Relaxed structures: InS

In InS, a fraction x of the S atoms was replaced by Se. Every composition used one cell of 16 atoms with 8 of these sites, and the atoms and the lattice relaxed.

In2SeS (Pmn21), relaxed in PBEsol (GPAW):
{"group": "Pmn2_1", "cell": {"a": 4.03, "b": 4.451, "c": 10.826}, "sites": [["In", "2a", 0, 0.6513, 0.8789], ["In", "2a", 0, 0.882, 0.1174], ["S", "2a", 0, 0.7623, 0.6505], ["Se", "2a", 0, 0.7423, 0.3532]]}
